Relaxed structures: AuNiSb

In AuNiSb, every Au atom was replaced by Ti, Cu or Pd. Each began in the structure of AuNiSb, and the atoms and the lattice relaxed within its symmetry.

AuNiSb (F-43m), relaxed in LDA (Quantum ESPRESSO):
{"group": "F-43m", "cell": {"a": 5.94}, "sites": [["Au", "4c", 0.25, 0.25, 0.25], ["Ni", "4a", 0, 0, 0], ["Sb", "4d", 0.25, 0.25, 0.75]]}

AuNiSb (F-43m), relaxed in MS1 (VASP):
{"group": "F-43m", "cell": {"a": 5.981}, "sites": [["Au", "4c", 0.25, 0.25, 0.25], ["Ni", "4a", 0, 0, 0], ["Sb", "4d", 0.25, 0.25, 0.75]]}

AuNiSb (F-43m), relaxed in MS2 (VASP):
{"group": "F-43m", "cell": {"a": 5.97}, "sites": [["Au", "4c", 0.25, 0.25, 0.25], ["Ni", "4a", 0, 0, 0], ["Sb", "4d", 0.25, 0.25, 0.75]]}

TiNiSb (F-43m), relaxed in MS1 (VASP):
{"group": "F-43m", "cell": {"a": 5.894}, "sites": [["Ni", "4a", 0, 0, 0], ["Sb", "4d", 0.25, 0.25, 0.75], ["Ti", "4c", 0.25, 0.25, 0.25]]}

TiNiSb (F-43m), relaxed in MS2 (VASP):
{"group": "F-43m", "cell": {"a": 5.877}, "sites": [["Ni", "4a", 0, 0, 0], ["Sb", "4d", 0.25, 0.25, 0.75], ["Ti", "4c", 0.25, 0.25, 0.25]]}

CuNiSb (F-43m), relaxed in PBEsol (our DFT code):
{"group": "F-43m", "cell": {"a": 5.748}, "sites": [["Cu", "4c", 0.25, 0.25, 0.25], ["Ni", "4a", 0, 0, 0], ["Sb", "4d", 0.25, 0.25, 0.75]]}

CuNiSb (F-43m), relaxed in LDA (Quantum ESPRESSO):
{"group": "F-43m", "cell": {"a": 5.689}, "sites": [["Cu", "4c", 0.25, 0.25, 0.25], ["Ni", "4a", 0, 0, 0], ["Sb", "4d", 0.25, 0.25, 0.75]]}

CuNiSb (F-43m), relaxed in MS1 (VASP):
{"group": "F-43m", "cell": {"a": 5.745}, "sites": [["Cu", "4c", 0.25, 0.25, 0.25], ["Ni", "4a", 0, 0, 0], ["Sb", "4d", 0.25, 0.25, 0.75]]}

CuNiSb (F-43m), relaxed in MS2 (VASP):
{"group": "F-43m", "cell": {"a": 5.727}, "sites": [["Cu", "4c", 0.25, 0.25, 0.25], ["Ni", "4a", 0, 0, 0], ["Sb", "4d", 0.25, 0.25, 0.75]]}

CuNiSb (F-43m), relaxed in HSE06 (our DFT code):
{"group": "F-43m", "cell": {"a": 5.78}, "sites": [["Cu", "4c", 0.25, 0.25, 0.25], ["Ni", "4a", 0, 0, 0], ["Sb", "4d", 0.25, 0.25, 0.75]]}

PdNiSb (F-43m), relaxed in LDA (Quantum ESPRESSO):
{"group": "F-43m", "cell": {"a": 5.809}, "sites": [["Ni", "4a", 0, 0, 0], ["Pd", "4c", 0.25, 0.25, 0.25], ["Sb", "4d", 0.25, 0.25, 0.75]]}

PdNiSb (F-43m), relaxed in MS1 (VASP):
{"group": "F-43m", "cell": {"a": 5.863}, "sites": [["Ni", "4a", 0, 0, 0], ["Pd", "4c", 0.25, 0.25, 0.25], ["Sb", "4d", 0.25, 0.25, 0.75]]}

PdNiSb (F-43m), relaxed in MS2 (VASP):
{"group": "F-43m", "cell": {"a": 5.849}, "sites": [["Ni", "4a", 0, 0, 0], ["Pd", "4c", 0.25, 0.25, 0.25], ["Sb", "4d", 0.25, 0.25, 0.75]]}

PdNiSb (F-43m), relaxed in HSE06 (our DFT code):
{"group": "F-43m", "cell": {"a": 5.874}, "sites": [["Ni", "4a", 0, 0, 0], ["Pd", "4c", 0.25, 0.25, 0.25], ["Sb", "4d", 0.25, 0.25, 0.75]]}

PdNiSb (F-43m), held on the lattice of AuNiSb, spin-polarized, relaxed in r2SCAN (our DFT code):
{"group": "F-43m", "cell": {"a": 6.032}, "sites": [["Ni", "4a", 0, 0, 0], ["Pd", "4c", 0.25, 0.25, 0.25], ["Sb", "4d", 0.25, 0.25, 0.75]]}

PdNiSb (F-43m), held on the lattice of AuNiSb, spin-polarized, relaxed in PBEsol (our DFT code):
{"group": "F-43m", "cell": {"a": 5.994}, "sites": [["Ni", "4a", 0, 0, 0], ["Pd", "4c", 0.25, 0.25, 0.25], ["Sb", "4d", 0.25, 0.25, 0.75]]}

PdNiSb (F-43m), held on the lattice of AuNiSb, spin-polarized, relaxed in LDA (Quantum ESPRESSO):
{"group": "F-43m", "cell": {"a": 5.94}, "sites": [["Ni", "4a", 0, 0, 0], ["Pd", "4c", 0.25, 0.25, 0.25], ["Sb", "4d", 0.25, 0.25, 0.75]]}

PdNiSb (F-43m), held on the lattice of AuNiSb, spin-polarized, relaxed in MS1 (VASP):
{"group": "F-43m", "cell": {"a": 5.981}, "sites": [["Ni", "4a", 0, 0, 0], ["Pd", "4c", 0.25, 0.25, 0.25], ["Sb", "4d", 0.25, 0.25, 0.75]]}

PdNiSb (F-43m), held on the lattice of AuNiSb, spin-polarized, relaxed in MS2 (VASP):
{"group": "F-43m", "cell": {"a": 5.971}, "sites": [["Ni", "4a", 0, 0, 0], ["Pd", "4c", 0.25, 0.25, 0.25], ["Sb", "4d", 0.25, 0.25, 0.75]]}
